Computed properties of AgCuIn2 (I4/mmm)

This crystal was modelled from AgCuZn2 (I4/mmm) by replacing Zn by In.

We optimised the atoms and lattice with plane-wave r2SCAN in our DFT code, keeping the symmetry. For comparison we relaxed it with PBEsol (our DFT code).

Computing times, on virtual CPUs of a shared AMD EPYC server
Method | k-points | One run
r2SCAN (our DFT code) | 13×13×13 | 71 s on 1 CPU
PBEsol (our DFT code) | 13×13×13 | 36 s on 1 CPU
r2SCAN-L (VASP) | 13×13×13 | not given
HSE06 (our DFT code) | 11×11×11 | 33 s on 12 CPUs
HISS (our DFT code) | 11×11×11 | 32 s on 12 CPUs
One run is the wall time to compute the 4-atom cell from scratch, at fixed geometry with those k-points, plus any analysis of its bands, orbitals and charges, which differs between methods.

A machine-learned potential finds that this structure, once disturbed, distorts and gains at least 6 meV per atom. The plasma energy is the unscreened one, from the bands' slopes on the Fermi surface, which was sampled on a fine grid of its own, and not on the k-mesh. It is not the plasmon's energy, which is shifted by transitions between bands. Among metals that have been measured, Drude fits to optical data mostly come within 10% of such values for simple and noble metals. They are up to about 40% lower for transition metals and their compounds, and lower still for strongly correlated ones. The mean over directions is a root mean square. The product ρλ of resistivity and mean free path follows from the Fermi surface alone, which was sampled on a fine grid of its own, and not on the k-mesh. It assumes one mean free path λ for all electrons, and gives neither ρ nor λ by itself. The smaller it is, the less resistivity a thin film's or wire's surfaces add. As a guide to real films it is rough: among metals that have been measured, fits to resistivity against thickness match it for some, and are larger for most, at times tenfold. The mean over directions is a harmonic one.

The crystal is tetragonal (I4/mmm). Its primitive cell in POSCAR format:
AgCuIn2
1.0
-2.164 2.164 4.0125
2.164 -2.164 4.0125
2.164 2.164 -4.0125
Cu In Ag
1 2 1
Direct
0 0 0
0.75 0.25 0.5
0.25 0.75 0.5
0.5 0.5 0

At 0 K, PBEsol finds almost no stiffness against one strain. In r2SCAN it is unstable against its elements.

Property | Method and value
Formation energy (eV/atom) | r2SCAN gives 0.106, PBEsol gives 0.099
Volume per atom (Å³) | r2SCAN gives 18.79, PBEsol gives 18.31
Drude plasma energy (mean over directions), in eV | r2SCAN gives 8.95, PBEsol gives 8.87
Resistivity times mean free path, ρλ (mean over directions), in 10⁻¹⁶ Ω m² | r2SCAN gives 8.54, PBEsol gives 8.26

It has no band gap in r2SCAN. It has none in HSE06 or HISS either. The machine-learned potential PET-MAD-S 1.6 has no result, as it relaxes the parent to another structure.